Crystal record: GeSi3C3Sn (Cm)

The starting structure is that of SiC (F-43m), with 1/4 of the Si replaced by Sn and 1/4 of the C replaced by Ge in one ordered arrangement.

How was it computed?
PBEsol: plane-wave DFT (GPAW), gave the structure
HSE06: hybrid DFT (VASP), at the PBEsol geometry
PET-MAD-S 1.6: machine-learned potential, relaxed for itself

Computing times, on virtual CPUs of a shared server
Method | k-points | One run
PBEsol (GPAW) | 6×6×5 | 84 s on 2 CPUs
HSE06 (VASP) | 3×3×3 | not given
PET-MAD-S 1.6 | n/a | under 1 s on 1 CPU
One run is the wall time to compute the 8-atom cell from scratch, at fixed geometry with those k-points, plus any analysis of its bands, orbitals and charges, which differs between methods.

The formation energy's elemental references include diamond-cubic C.

What does the calculation predict?
Band gap (eV): PBEsol gives 0.00, HSE06 gives 0.50
Formation energy (eV/atom): PBEsol gives 0.297, PET-MAD-S 1.6 gives 0.301
Volume per atom (Å³): PBEsol gives 13.83, PET-MAD-S 1.6 gives 13.82
Bulk modulus (GPa): PBEsol gives 150, PET-MAD-S 1.6 gives 151
Highest TO phonon at Γ (cm⁻¹): PBEsol gives 723, PET-MAD-S 1.6 gives 721

It has no band gap in PBEsol.

What is known of its stability?
At 0 K, PBEsol finds no imaginary vibration at the zone centre. In PBEsol it is unstable against its elements.

Where are the atoms?
data_GeSi3C3Sn
_symmetry_space_group_name_H-M 'Cm'
_symmetry_Int_Tables_number 8
_cell_length_a 6.787
_cell_length_b 6.881
_cell_length_c 5.757
_cell_angle_alpha 90
_cell_angle_beta 124.6
_cell_angle_gamma 90
loop_
_atom_site_label
_atom_site_fract_x
_atom_site_fract_y
_atom_site_fract_z
C1 0.5379 0 0.0242
C2 0.4863 0.2274 0.4826
Si1 0.5819 0 0.7214
Si2 0.1366 0.2813 0.2716
Ge1 0.9865 0 0.0162
Sn1 0.1479 0 0.7299